Relaxed structures: InBSb2

A uniaxial stress strained InBSb2 along [001]. Positive strain is tensile. Indices refer to the conventional cell of the ordered crystal (P-4m2). The atoms and the rest of the lattice relaxed, so that the only stress is the imposed one.

InBSb2 (P-4m2), relaxed in TM (VASP):
{"group": "P-4m2", "cell": {"a": 4.034, "c": 6.181}, "sites": [["B", "1b", 0.5, 0.5, 0], ["In", "1d", 0, 0, 0.5], ["Sb", "2g", 0, 0.5, 0.1968]]}

InBSb2 (P-4m2), -1.6% uniaxial strain along [001], relaxed in PBEsol (our DFT code):
{"group": "P-4m2", "cell": {"a": 4.076, "c": 6.073}, "sites": [["B", "1b", 0.5, 0.5, 0], ["In", "1d", 0, 0, 0.5], ["Sb", "2g", 0, 0.5, 0.1977]]}

InBSb2 (P-4m2), -1.6% uniaxial strain along [001], relaxed in LDA (GPAW):
{"group": "P-4m2", "cell": {"a": 4.029, "c": 5.992}, "sites": [["B", "1b", 0.5, 0.5, 0], ["In", "1d", 0, 0, 0.5], ["Sb", "2g", 0, 0.5, 0.1981]]}

InBSb2 (P-4m2), -1.6% uniaxial strain along [001], relaxed in r2SCAN (our DFT code):
{"group": "P-4m2", "cell": {"a": 4.113, "c": 6.093}, "sites": [["B", "1b", 0.5, 0.5, 0], ["In", "1d", 0, 0, 0.5], ["Sb", "2g", 0, 0.5, 0.2]]}

InBSb2 (P-4m2), -1.6% uniaxial strain along [001], relaxed in TM (VASP):
{"group": "P-4m2", "cell": {"a": 4.058, "c": 6.082}, "sites": [["B", "1b", 0.5, 0.5, 0], ["In", "1d", 0, 0, 0.5], ["Sb", "2g", 0, 0.5, 0.1969]]}

InBSb2 (P-4m2), -0.8% uniaxial strain along [001], relaxed in PBEsol (our DFT code):
{"group": "P-4m2", "cell": {"a": 4.064, "c": 6.123}, "sites": [["B", "1b", 0.5, 0.5, 0], ["In", "1d", 0, 0, 0.5], ["Sb", "2g", 0, 0.5, 0.1976]]}

InBSb2 (P-4m2), -0.8% uniaxial strain along [001], relaxed in LDA (GPAW):
{"group": "P-4m2", "cell": {"a": 4.017, "c": 6.041}, "sites": [["B", "1b", 0.5, 0.5, 0], ["In", "1d", 0, 0, 0.5], ["Sb", "2g", 0, 0.5, 0.1981]]}

InBSb2 (P-4m2), -0.8% uniaxial strain along [001], relaxed in r2SCAN (our DFT code):
{"group": "P-4m2", "cell": {"a": 4.102, "c": 6.143}, "sites": [["B", "1b", 0.5, 0.5, 0], ["In", "1d", 0, 0, 0.5], ["Sb", "2g", 0, 0.5, 0.1999]]}

InBSb2 (P-4m2), -0.8% uniaxial strain along [001], relaxed in TM (VASP):
{"group": "P-4m2", "cell": {"a": 4.045, "c": 6.132}, "sites": [["B", "1b", 0.5, 0.5, 0], ["In", "1d", 0, 0, 0.5], ["Sb", "2g", 0, 0.5, 0.1969]]}

InBSb2 (P-4m2), +0.8% uniaxial strain along [001], relaxed in PBEsol (our DFT code):
{"group": "P-4m2", "cell": {"a": 4.042, "c": 6.221}, "sites": [["B", "1b", 0.5, 0.5, 0], ["In", "1d", 0, 0, 0.5], ["Sb", "2g", 0, 0.5, 0.1974]]}

InBSb2 (P-4m2), +0.8% uniaxial strain along [001], relaxed in LDA (GPAW):
{"group": "P-4m2", "cell": {"a": 3.994, "c": 6.138}, "sites": [["B", "1b", 0.5, 0.5, 0], ["In", "1d", 0, 0, 0.5], ["Sb", "2g", 0, 0.5, 0.1979]]}

InBSb2 (P-4m2), +0.8% uniaxial strain along [001], relaxed in r2SCAN (our DFT code):
{"group": "P-4m2", "cell": {"a": 4.081, "c": 6.242}, "sites": [["B", "1b", 0.5, 0.5, 0], ["In", "1d", 0, 0, 0.5], ["Sb", "2g", 0, 0.5, 0.1998]]}

InBSb2 (P-4m2), +0.8% uniaxial strain along [001], relaxed in TM (VASP):
{"group": "P-4m2", "cell": {"a": 4.022, "c": 6.231}, "sites": [["B", "1b", 0.5, 0.5, 0], ["In", "1d", 0, 0, 0.5], ["Sb", "2g", 0, 0.5, 0.1967]]}

InBSb2 (P-4m2), +1.6% uniaxial strain along [001], relaxed in PBEsol (our DFT code):
{"group": "P-4m2", "cell": {"a": 4.031, "c": 6.271}, "sites": [["B", "1b", 0.5, 0.5, 0], ["In", "1d", 0, 0, 0.5], ["Sb", "2g", 0, 0.5, 0.1972]]}

InBSb2 (P-4m2), +1.6% uniaxial strain along [001], relaxed in LDA (GPAW):
{"group": "P-4m2", "cell": {"a": 3.982, "c": 6.187}, "sites": [["B", "1b", 0.5, 0.5, 0], ["In", "1d", 0, 0, 0.5], ["Sb", "2g", 0, 0.5, 0.1977]]}

InBSb2 (P-4m2), +1.6% uniaxial strain along [001], relaxed in r2SCAN (our DFT code):
{"group": "P-4m2", "cell": {"a": 4.071, "c": 6.291}, "sites": [["B", "1b", 0.5, 0.5, 0], ["In", "1d", 0, 0, 0.5], ["Sb", "2g", 0, 0.5, 0.1998]]}

InBSb2 (P-4m2), +1.6% uniaxial strain along [001], relaxed in TM (VASP):
{"group": "P-4m2", "cell": {"a": 4.01, "c": 6.28}, "sites": [["B", "1b", 0.5, 0.5, 0], ["In", "1d", 0, 0, 0.5], ["Sb", "2g", 0, 0.5, 0.1966]]}

InBSb2 (P-4m2), +1.6% uniaxial strain along [001], other dimensions held, relaxed in PBEsol (our DFT code):
{"group": "P-4m2", "cell": {"a": 4.053, "c": 6.271}, "sites": [["B", "1b", 0.5, 0.5, 0], ["In", "1d", 0, 0, 0.5], ["Sb", "2g", 0, 0.5, 0.1975]]}

InBSb2 (P-4m2), +1.6% uniaxial strain along [001], other dimensions held, relaxed in LDA (GPAW):
{"group": "P-4m2", "cell": {"a": 4.005, "c": 6.187}, "sites": [["B", "1b", 0.5, 0.5, 0], ["In", "1d", 0, 0, 0.5], ["Sb", "2g", 0, 0.5, 0.198]]}

InBSb2 (P-4m2), +1.6% uniaxial strain along [001], other dimensions held, relaxed in r2SCAN (our DFT code):
{"group": "P-4m2", "cell": {"a": 4.091, "c": 6.291}, "sites": [["B", "1b", 0.5, 0.5, 0], ["In", "1d", 0, 0, 0.5], ["Sb", "2g", 0, 0.5, 0.2]]}

InBSb2 (P-4m2), +1.6% uniaxial strain along [001], other dimensions held, relaxed in TM (VASP):
{"group": "P-4m2", "cell": {"a": 4.033, "c": 6.28}, "sites": [["B", "1b", 0.5, 0.5, 0], ["In", "1d", 0, 0, 0.5], ["Sb", "2g", 0, 0.5, 0.1969]]}
